Crystal record: BaHfGe2O7 (Imma)

The starting structure is that of La2Sn2O7 (Fd-3m), with Sn replaced by Ge and La replaced by equal parts of Ba and Hf in one ordered arrangement.

How was it computed?
We optimised the atoms and lattice with plane-wave PBEsol in Quantum ESPRESSO, keeping the symmetry. We then ran the hybrid PBE0 (VASP) on the result. For comparison we relaxed it with the machine-learned potential SevenNet-l3i5+D3(BJ).

Computing times, on virtual CPUs of a shared server
Method | k-points | One run
PBEsol (Quantum ESPRESSO) | 4×4×4 | 4.6 min on 8 CPUs
r2SCAN+rVV10 (VASP) | 4×4×4 | not given
PBE0 (VASP) | 2×2×2 | not given
SevenNet-l3i5+D3(BJ) | n/a | 1.3 s on 1 CPU
One run is the wall time to compute the 22-atom cell from scratch, at fixed geometry with those k-points, plus any analysis of its bands, orbitals and charges, which differs between methods.

A machine-learned potential finds that this structure, once disturbed, distorts and gains at least 40 meV per atom.

Where are the atoms?
data_BaHfGe2O7
_symmetry_space_group_name_H-M 'Imma'
_symmetry_Int_Tables_number 74
_cell_length_a 6.797
_cell_length_b 7.233
_cell_length_c 10.448
_cell_angle_alpha 90
_cell_angle_beta 90
_cell_angle_gamma 90
loop_
_atom_site_label
_atom_site_fract_x
_atom_site_fract_y
_atom_site_fract_z
O1 0 0.25 0.5771
O2 0 0.25 0.3132
O3 0 0.75 0.0593
O4 0.2213 0.0573 0.1151
Ge1 0 0 0
Ge2 0.25 0.25 0.25
Ba1 0.25 0.25 0.75
Hf1 0 0 0.5

What does the calculation predict?
Property | Method and value
Band gap (eV) | PBEsol gives 2.17, PBE0 gives 4.66
Formation energy (eV/atom) | PBEsol gives −2.373, SevenNet-l3i5+D3(BJ) gives −2.350
Volume per atom (Å³) | PBEsol gives 11.67, SevenNet-l3i5+D3(BJ) gives 11.85

In PBEsol the gap is direct; the valence edge is mainly O p; the conduction edge is mainly Ge s and O s.

What is known of its stability?
At 0 K, SevenNet-l3i5+D3(BJ) finds it unstable, with imaginary vibration at the zone centre (down to 120i cm⁻¹).